Relaxed structures: HfTiSe3Te

One point defect at a time was put into HfTiSe3Te: Te-on-Hf antisite; Se interstitial; Cu interstitial. The perfect cell has 24 atoms. Its lattice was held, and the atoms relaxed.

HfTiSe3Te (P21/m), relaxed in r2SCAN+D3(BJ):
{"group": "P2_1/m", "cell": {"a": 6.42, "b": 3.699, "c": 12.602, "beta": 90.09}, "sites": [["Hf", "2e", 0.2422, 0.75, 0.4985], ["Se", "2e", 0.0807, 0.25, 0.8834], ["Se", "2e", 0.0845, 0.25, 0.374], ["Se", "2e", 0.4149, 0.25, 0.1142], ["Te", "2e", 0.4186, 0.25, 0.6469], ["Ti", "2e", 0.2492, 0.75, 0.9991]]}

HfTiSe3Te (P21/m), relaxed in rVV10:
{"group": "P2_1/m", "cell": {"a": 6.493, "b": 3.739, "c": 12.609, "beta": 90.02}, "sites": [["Hf", "2e", 0.2419, 0.75, 0.4981], ["Se", "2e", 0.0809, 0.25, 0.881], ["Se", "2e", 0.0845, 0.25, 0.371], ["Se", "2e", 0.4147, 0.25, 0.1163], ["Te", "2e", 0.418, 0.25, 0.6492], ["Ti", "2e", 0.2482, 0.75, 0.0001]]}

A neutral Te-on-Hf antisite in HfTiSe3Te (P21/m), 24-atom cell, relaxed in r2SCAN+D3(BJ):
24
Lattice="0 -7.3983 0 6.4202 -3.6991 -0.0048 -0.0094 3.6991 12.6021" pbc="T T T"
Ti 4.8 -8.323 -0.002
Se 2.713 -8.323 1.446
Se 2.702 -4.624 1.43
Se 5.944 -10.179 1.456
Se 5.944 -6.467 1.456
Te 3.66 -6.581 4.403
Te 3.66 -2.667 4.403
Se 0.522 -4.624 4.736
Se 0.567 -0.925 4.69
Te 4.662 -4.624 6.186
Hf 1.5 -2.769 6.309
Hf 1.5 0.919 6.309
Hf 4.865 -8.323 6.388
Se 5.88 -6.498 7.928
Se 5.88 -2.749 7.928
Te 2.591 -4.624 8.207
Te 2.662 -0.925 8.165
Se 0.563 -0.925 11.126
Se 0.557 2.774 11.119
Se 3.788 -2.78 11.157
Se 3.788 0.93 11.157
Ti 1.625 -2.727 12.591
Ti 4.92 -0.925 12.59
Ti 1.625 0.878 12.591

A neutral Te-on-Hf antisite in HfTiSe3Te (P21/m), 24-atom cell, relaxed in rVV10:
24
Lattice="0 -7.4785 0 6.4931 -3.7392 -0.0013 -0.0026 3.7392 12.6095" pbc="T T T"
Se 6.014 -10.294 1.488
Se 2.744 -8.413 1.479
Se 6.014 -6.532 1.488
Se 2.716 -4.674 1.467
Te 3.701 -6.665 4.368
Te 3.701 -2.683 4.368
Se 0.531 -4.674 4.705
Se 0.59 -0.935 4.654
Te 4.702 -4.674 6.183
Hf 1.521 -2.798 6.311
Hf 1.521 0.929 6.311
Hf 4.931 -8.413 6.406
Se 5.959 -6.578 7.979
Se 5.959 -2.771 7.979
Te 2.695 -0.935 8.202
Te 2.612 -4.674 8.257
Se 3.839 -2.812 11.141
Se 0.588 -0.935 11.094
Se 3.839 0.942 11.141
Se 0.569 2.804 11.088
Ti 4.796 -4.674 12.607
Ti 1.649 -2.72 12.601
Ti 5.045 -0.935 12.598
Ti 1.649 0.85 12.601

A neutral Se interstitial in HfTiSe3Te (P21/m), 24-atom cell, relaxed in r2SCAN+D3(BJ):
25
Lattice="0 -7.3983 0 6.4202 -3.6991 -0.0048 -0.0094 3.6991 12.6021" pbc="T T T"
Ti 1.172 -2.848 0.158
Se 5.885 -10.247 1.13
Se 2.599 -8.357 1.218
Se 2.599 -4.738 1.218
Se 5.888 -7.706 1.747
Se 5.888 -5.389 1.747
Te 3.751 -2.848 4.434
Te 3.726 -6.547 4.474
Se 0.573 -4.711 4.771
Se 0.573 -0.985 4.771
Hf 4.877 -4.698 6.325
Hf 1.577 -2.848 6.294
Hf 4.877 -0.998 6.325
Hf 1.569 0.851 6.332
Se 5.885 -6.547 7.889
Se 5.879 -2.848 7.9
Te 2.702 -4.685 8.151
Te 2.702 -1.011 8.151
Se 3.783 -2.848 10.986
Se 0.433 -0.939 10.984
Se 3.479 0.851 10.964
Se 0.433 2.641 10.984
Ti 4.642 -4.861 12.271
Ti 1.611 -2.848 12.274
Ti 4.642 -0.835 12.271

A neutral Se interstitial in HfTiSe3Te (P21/m), 24-atom cell, relaxed in rVV10:
25
Lattice="0 -7.4785 0 6.4931 -3.7392 -0.0013 -0.0026 3.7392 12.6095" pbc="T T T"
Ti 1.176 -2.879 0.16
Se 5.963 -10.358 1.153
Se 2.631 -8.451 1.249
Se 2.631 -4.786 1.249
Se 5.951 -7.799 1.78
Se 5.951 -5.438 1.78
Te 3.759 -6.618 4.448
Te 3.792 -2.879 4.401
Se 0.577 -4.765 4.744
Se 0.577 -0.993 4.744
Hf 4.93 -4.75 6.333
Hf 1.589 -2.879 6.289
Hf 4.93 -1.008 6.333
Hf 1.578 0.86 6.338
Se 5.946 -6.618 7.93
Se 5.94 -2.879 7.943
Te 2.725 -4.733 8.18
Te 2.725 -1.025 8.18
Se 3.535 0.86 10.949
Se 3.844 -2.879 10.966
Se 0.453 -0.952 10.963
Se 0.453 2.672 10.963
Ti 4.718 -4.916 12.268
Ti 1.672 -2.879 12.299
Ti 4.718 -0.842 12.268

A neutral Cu interstitial in HfTiSe3Te (P21/m), 24-atom cell, relaxed in r2SCAN+D3(BJ):
25
Lattice="0 -7.3983 0 6.4202 -3.6991 -0.0048 -0.0094 3.6991 12.6021" pbc="T T T"
Ti 4.846 -8.323 -0.001
Ti 4.792 -4.624 0.021
Se 5.935 -10.177 1.497
Se 2.678 -8.323 1.459
Se 5.935 -6.469 1.497
Se 2.685 -4.624 1.472
Cu 4.9 -8.323 2.87
Te 3.688 -6.436 4.448
Te 3.688 -2.812 4.448
Se 0.521 -4.624 4.693
Se 0.512 -0.925 4.703
Hf 4.831 -8.323 6.302
Hf 4.857 -4.624 6.335
Hf 1.513 -2.758 6.294
Hf 1.513 0.909 6.294
Se 5.842 -6.488 7.89
Se 5.842 -2.76 7.89
Te 2.653 -4.624 8.135
Te 2.659 -0.925 8.145
Se 3.773 -2.77 11.15
Se 0.535 -0.925 11.128
Se 3.773 0.921 11.15
Se 0.531 2.774 11.189
Ti 1.646 -2.744 12.575
Ti 1.646 0.895 12.575

A neutral Cu interstitial in HfTiSe3Te (P21/m), 24-atom cell, relaxed in rVV10:
25
Lattice="0 -7.4785 0 6.4931 -3.7392 -0.0013 -0.0026 3.7392 12.6095" pbc="T T T"
Ti 4.904 -8.413 0.013
Se 6.013 -10.307 1.501
Se 2.688 -8.413 1.461
Se 6.013 -6.52 1.501
Se 2.707 -4.674 1.476
Cu 5.02 -8.413 2.907
Te 3.725 -6.495 4.444
Te 3.725 -2.853 4.444
Se 0.549 -4.674 4.691
Se 0.519 -0.935 4.689
Hf 4.891 -8.413 6.318
Hf 1.527 -2.781 6.325
Hf 1.527 0.911 6.325
Hf 4.919 -4.674 6.37
Se 5.908 -6.562 7.956
Se 5.908 -2.786 7.956
Te 2.684 -4.674 8.193
Te 2.699 -0.935 8.202
Se 3.828 -2.806 11.112
Se 0.534 -0.935 11.086
Se 3.828 0.937 11.112
Se 0.539 2.804 11.136
Ti 1.671 -2.779 12.542
Ti 1.671 0.91 12.542
Ti 4.808 -0.935 12.606
